Relaxed structures: Y4ZnGa3

In Y4ZnGa3, one Ga atom in 12 (site 3 of 3) was replaced by Li, Si or Sn. All runs used one cell of 32 atoms, in which the atoms and the lattice relaxed.

Y4ZnGa3 (Pmm2), relaxed in HSE06:
{"group": "Pmm2", "cell": {"a": 4.094, "b": 4.329, "c": 10.938}, "sites": [["Ga", "1a", 0, 0, 0.7864], ["Ga", "1c", 0.5, 0, 0.9331], ["Ga", "1d", 0.5, 0.5, 0.4366], ["Y", "1a", 0, 0, 0.4998], ["Y", "1b", 0, 0.5, 0.9969], ["Y", "1c", 0.5, 0, 0.2202], ["Y", "1d", 0.5, 0.5, 0.7207], ["Zn", "1b", 0, 0.5, 0.2866]]}

Y4ZnGa3 (Pmm2), relaxed in HSE12:
{"group": "Pmm2", "cell": {"a": 4.092, "b": 4.336, "c": 10.922}, "sites": [["Ga", "1a", 0, 0, 0.7867], ["Ga", "1c", 0.5, 0, 0.9327], ["Ga", "1d", 0.5, 0.5, 0.4365], ["Y", "1a", 0, 0, 0.4994], ["Y", "1b", 0, 0.5, 0.9964], ["Y", "1c", 0.5, 0, 0.2207], ["Y", "1d", 0.5, 0.5, 0.721], ["Zn", "1b", 0, 0.5, 0.2868]]}

Li substituting for Ga (site 3 of 3) in Y4ZnGa3 (Pmm2), 1 in 12, relaxed in r2SCAN:
{"group": "Fmm2", "cell": {"a": 8.413, "b": 16.641, "c": 21.964}, "sites": [["Ga", "4a", 0, 0, 0.4076], ["Ga", "8b", 0.25, 0.25, 0.1567], ["Ga", "8c", 0, 0.1244, 0.482], ["Ga", "8c", 0, 0.1266, 0.9822], ["Ga", "8c", 0, 0.2497, 0.9102], ["Ga", "8d", 0.2495, 0, 0.1568], ["Li", "4a", 0, 0, 0.9121], ["Y", "4a", 0, 0, 0.2668], ["Y", "4a", 0, 0, 0.7609], ["Y", "8b", 0.25, 0.25, 0.0161], ["Y", "8c", 0, 0.1247, 0.6243], ["Y", "8c", 0, 0.1251, 0.1245], ["Y", "8c", 0, 0.2491, 0.765], ["Y", "8d", 0.2495, 0, 0.5163], ["Y", "16e", 0.247, 0.1296, 0.3745], ["Zn", "16e", 0.2482, 0.1257, 0.2314]]}

Li substituting for Ga (site 3 of 3) in Y4ZnGa3 (Pmm2), 1 in 12, relaxed in PBEsol:
{"group": "Fmm2", "cell": {"a": 8.108, "b": 16.685, "c": 21.89}, "sites": [["Ga", "4a", 0, 0, 0.4077], ["Ga", "8b", 0.25, 0.25, 0.1574], ["Ga", "8c", 0, 0.1242, 0.4823], ["Ga", "8c", 0, 0.1262, 0.9816], ["Ga", "8c", 0, 0.2499, 0.4103], ["Ga", "8d", 0.2489, 0, 0.1569], ["Li", "4a", 0, 0, 0.9108], ["Y", "4a", 0, 0, 0.2688], ["Y", "4a", 0, 0, 0.762], ["Y", "8b", 0.25, 0.25, 0.0179], ["Y", "8c", 0, 0.125, 0.6233], ["Y", "8c", 0, 0.1256, 0.1233], ["Y", "8c", 0, 0.2491, 0.7666], ["Y", "8d", 0.2488, 0, 0.0171], ["Y", "16e", 0.248, 0.1294, 0.373], ["Zn", "16e", 0.2468, 0.1256, 0.2312]]}

Li substituting for Ga (site 3 of 3) in Y4ZnGa3 (Pmm2), 1 in 12, relaxed in HSE06:
{"group": "Fmm2", "cell": {"a": 8.417, "b": 16.751, "c": 22.059}, "sites": [["Ga", "4a", 0, 0, 0.4077], ["Ga", "8b", 0.25, 0.25, 0.1562], ["Ga", "8c", 0, 0.1241, 0.4816], ["Ga", "8c", 0, 0.1266, 0.9821], ["Ga", "8c", 0, 0.2498, 0.4107], ["Ga", "8d", 0.2493, 0, 0.1569], ["Li", "4a", 0, 0, 0.9124], ["Y", "4a", 0, 0, 0.267], ["Y", "4a", 0, 0, 0.7608], ["Y", "8b", 0.25, 0.25, 0.0162], ["Y", "8c", 0, 0.1242, 0.624], ["Y", "8c", 0, 0.1251, 0.1239], ["Y", "8c", 0, 0.2496, 0.765], ["Y", "8d", 0.2498, 0, 0.0163], ["Y", "16e", 0.2483, 0.1295, 0.3751], ["Zn", "16e", 0.2484, 0.1259, 0.2314]]}

Li substituting for Ga (site 3 of 3) in Y4ZnGa3 (Pmm2), 1 in 12, relaxed in HSE12:
{"group": "Fmm2", "cell": {"a": 8.438, "b": 16.733, "c": 22.037}, "sites": [["Ga", "4a", 0, 0, 0.0921], ["Ga", "8b", 0.25, 0.25, 0.3439], ["Ga", "8c", 0, 0.1239, 0.0186], ["Ga", "8c", 0, 0.1268, 0.5177], ["Ga", "8c", 0, 0.2496, 0.0892], ["Ga", "8d", 0.2495, 0, 0.343], ["Li", "4a", 0, 0, 0.5872], ["Y", "4a", 0, 0, 0.2334], ["Y", "4a", 0, 0, 0.7393], ["Y", "8b", 0.25, 0.25, 0.484], ["Y", "8c", 0, 0.1243, 0.8757], ["Y", "8c", 0, 0.1252, 0.376], ["Y", "8c", 0, 0.2499, 0.7353], ["Y", "8d", 0.2496, 0, 0.4839], ["Y", "16e", 0.2491, 0.1293, 0.1246], ["Zn", "16e", 0.2488, 0.126, 0.2688]]}

Si substituting for Ga (site 3 of 3) in Y4ZnGa3 (Pmm2), 1 in 12, relaxed in r2SCAN:
{"group": "Fmm2", "cell": {"a": 8.59, "b": 16.259, "c": 21.8}, "sites": [["Ga", "4a", 0, 0, 0.8419], ["Ga", "8b", 0.25, 0.25, 0.0933], ["Ga", "8c", 0, 0.1245, 0.2684], ["Ga", "8c", 0, 0.1252, 0.768], ["Ga", "8c", 0, 0.2497, 0.8423], ["Ga", "8d", 0.2493, 0, 0.5935], ["Si", "4a", 0, 0, 0.3399], ["Y", "4a", 0, 0, 0.4841], ["Y", "4a", 0, 0, 0.9846], ["Y", "8b", 0.25, 0.25, 0.2356], ["Y", "8c", 0, 0.1244, 0.1247], ["Y", "8c", 0, 0.1252, 0.625], ["Y", "8c", 0, 0.2493, 0.4846], ["Y", "8d", 0.2496, 0, 0.2352], ["Y", "16e", 0.2479, 0.1239, 0.3742], ["Zn", "16e", 0.2497, 0.1246, 0.018]]}

Si substituting for Ga (site 3 of 3) in Y4ZnGa3 (Pmm2), 1 in 12, relaxed in PBEsol:
{"group": "Fmm2", "cell": {"a": 8.371, "b": 16.188, "c": 21.713}, "sites": [["Ga", "4a", 0, 0, 0.0919], ["Ga", "8b", 0.25, 0.25, 0.3434], ["Ga", "8c", 0, 0.1246, 0.5182], ["Ga", "8c", 0, 0.1251, 0.0181], ["Ga", "8c", 0, 0.2495, 0.0924], ["Ga", "8d", 0.2494, 0, 0.8435], ["Si", "4a", 0, 0, 0.5899], ["Y", "4a", 0, 0, 0.2333], ["Y", "4a", 0, 0, 0.7326], ["Y", "8b", 0.25, 0.25, 0.4845], ["Y", "8c", 0, 0.1246, 0.3759], ["Y", "8c", 0, 0.1253, 0.8761], ["Y", "8c", 0, 0.2494, 0.7334], ["Y", "8d", 0.2494, 0, 0.4845], ["Y", "16e", 0.2477, 0.1235, 0.6253], ["Zn", "16e", 0.2498, 0.1246, 0.268]]}

Si substituting for Ga (site 3 of 3) in Y4ZnGa3 (Pmm2), 1 in 12, relaxed in HSE06:
{"group": "Fmm2", "cell": {"a": 8.654, "b": 16.29, "c": 21.838}, "sites": [["Ga", "4a", 0, 0, 0.8417], ["Ga", "8b", 0.25, 0.25, 0.0932], ["Ga", "8c", 0, 0.1246, 0.2687], ["Ga", "8c", 0, 0.1253, 0.7682], ["Ga", "8c", 0, 0.2496, 0.8422], ["Ga", "8d", 0.2492, 0, 0.5937], ["Si", "4a", 0, 0, 0.3398], ["Y", "4a", 0, 0, 0.4842], ["Y", "4a", 0, 0, 0.9846], ["Y", "8b", 0.25, 0.25, 0.2356], ["Y", "8c", 0, 0.1244, 0.1247], ["Y", "8c", 0, 0.1253, 0.6252], ["Y", "8c", 0, 0.2494, 0.4848], ["Y", "8d", 0.2494, 0, 0.2353], ["Y", "16e", 0.2475, 0.1236, 0.3737], ["Zn", "16e", 0.2496, 0.1244, 0.0181]]}

Si substituting for Ga (site 3 of 3) in Y4ZnGa3 (Pmm2), 1 in 12, relaxed in HSE12:
{"group": "Fmm2", "cell": {"a": 8.669, "b": 16.287, "c": 21.795}, "sites": [["Ga", "4a", 0, 0, 0.0915], ["Ga", "8b", 0.25, 0.25, 0.3431], ["Ga", "8c", 0, 0.1245, 0.5189], ["Ga", "8c", 0, 0.1253, 0.0183], ["Ga", "8c", 0, 0.2497, 0.0921], ["Ga", "8d", 0.2491, 0, 0.8436], ["Si", "4a", 0, 0, 0.5896], ["Y", "4a", 0, 0, 0.2347], ["Y", "4a", 0, 0, 0.7344], ["Y", "8b", 0.25, 0.25, 0.4859], ["Y", "8c", 0, 0.1244, 0.3745], ["Y", "8c", 0, 0.1253, 0.8751], ["Y", "8c", 0, 0.2494, 0.735], ["Y", "8d", 0.2495, 0, 0.4854], ["Y", "16e", 0.2477, 0.1237, 0.6235], ["Zn", "16e", 0.2497, 0.1243, 0.2681]]}

Sn substituting for Ga (site 3 of 3) in Y4ZnGa3 (Pmm2), 1 in 12, relaxed in r2SCAN:
{"group": "Fmm2", "cell": {"a": 8.632, "b": 16.371, "c": 21.893}, "sites": [["Ga", "4a", 0, 0, 0.4079], ["Ga", "8b", 0.25, 0.25, 0.1566], ["Ga", "8c", 0, 0.125, 0.4823], ["Ga", "8c", 0, 0.1278, 0.9848], ["Ga", "8c", 0, 0.2486, 0.9093], ["Ga", "8d", 0.25, 0, 0.6567], ["Sn", "4a", 0, 0, 0.9048], ["Y", "4a", 0, 0, 0.265], ["Y", "4a", 0, 0, 0.7608], ["Y", "8b", 0.25, 0.25, 0.0152], ["Y", "8c", 0, 0.1244, 0.1259], ["Y", "8c", 0, 0.1258, 0.6249], ["Y", "8c", 0, 0.2484, 0.7648], ["Y", "8d", 0.2476, 0, 0.5158], ["Y", "16e", 0.2434, 0.1284, 0.3754], ["Zn", "16e", 0.2489, 0.1256, 0.2317]]}

Sn substituting for Ga (site 3 of 3) in Y4ZnGa3 (Pmm2), 1 in 12, relaxed in PBEsol:
{"group": "Fmm2", "cell": {"a": 8.387, "b": 16.331, "c": 21.815}, "sites": [["Ga", "4a", 0, 0, 0.8417], ["Ga", "8b", 0.25, 0.25, 0.0933], ["Ga", "8c", 0, 0.125, 0.7676], ["Ga", "8c", 0, 0.1275, 0.2652], ["Ga", "8c", 0, 0.2481, 0.3407], ["Ga", "8d", 0.25, 0, 0.0935], ["Sn", "4a", 0, 0, 0.3452], ["Y", "4a", 0, 0, 0.488], ["Y", "4a", 0, 0, 0.9832], ["Y", "8b", 0.25, 0.25, 0.2336], ["Y", "8c", 0, 0.1246, 0.1252], ["Y", "8c", 0, 0.1259, 0.6263], ["Y", "8c", 0, 0.2481, 0.4841], ["Y", "8d", 0.2482, 0, 0.7331], ["Y", "16e", 0.2427, 0.1285, 0.876], ["Zn", "16e", 0.2481, 0.1254, 0.0183]]}

Sn substituting for Ga (site 3 of 3) in Y4ZnGa3 (Pmm2), 1 in 12, relaxed in HSE06:
{"group": "Fmm2", "cell": {"a": 8.691, "b": 16.406, "c": 21.939}, "sites": [["Ga", "4a", 0, 0, 0.408], ["Ga", "8b", 0.25, 0.25, 0.1564], ["Ga", "8c", 0, 0.1249, 0.4821], ["Ga", "8c", 0, 0.1277, 0.9845], ["Ga", "8c", 0, 0.2488, 0.9094], ["Ga", "8d", 0.2497, 0, 0.6568], ["Sn", "4a", 0, 0, 0.9051], ["Y", "4a", 0, 0, 0.265], ["Y", "4a", 0, 0, 0.7609], ["Y", "8b", 0.25, 0.25, 0.0151], ["Y", "8c", 0, 0.1244, 0.1257], ["Y", "8c", 0, 0.1258, 0.6247], ["Y", "8c", 0, 0.2485, 0.7647], ["Y", "8d", 0.2476, 0, 0.5158], ["Y", "16e", 0.2441, 0.1282, 0.3759], ["Zn", "16e", 0.2488, 0.1256, 0.2316]]}

Sn substituting for Ga (site 3 of 3) in Y4ZnGa3 (Pmm2), 1 in 12, relaxed in HSE12:
{"group": "Fmm2", "cell": {"a": 8.704, "b": 16.403, "c": 21.898}, "sites": [["Ga", "4a", 0, 0, 0.4081], ["Ga", "8b", 0.25, 0.25, 0.1564], ["Ga", "8c", 0, 0.1249, 0.482], ["Ga", "8c", 0, 0.1277, 0.9843], ["Ga", "8c", 0, 0.2489, 0.9095], ["Ga", "8d", 0.2498, 0, 0.6568], ["Sn", "4a", 0, 0, 0.9052], ["Y", "4a", 0, 0, 0.2648], ["Y", "4a", 0, 0, 0.7607], ["Y", "8b", 0.25, 0.25, 0.0149], ["Y", "8c", 0, 0.1244, 0.1259], ["Y", "8c", 0, 0.1258, 0.6248], ["Y", "8c", 0, 0.2486, 0.7645], ["Y", "8d", 0.2475, 0, 0.5156], ["Y", "16e", 0.2442, 0.1283, 0.3761], ["Zn", "16e", 0.249, 0.1257, 0.2316]]}
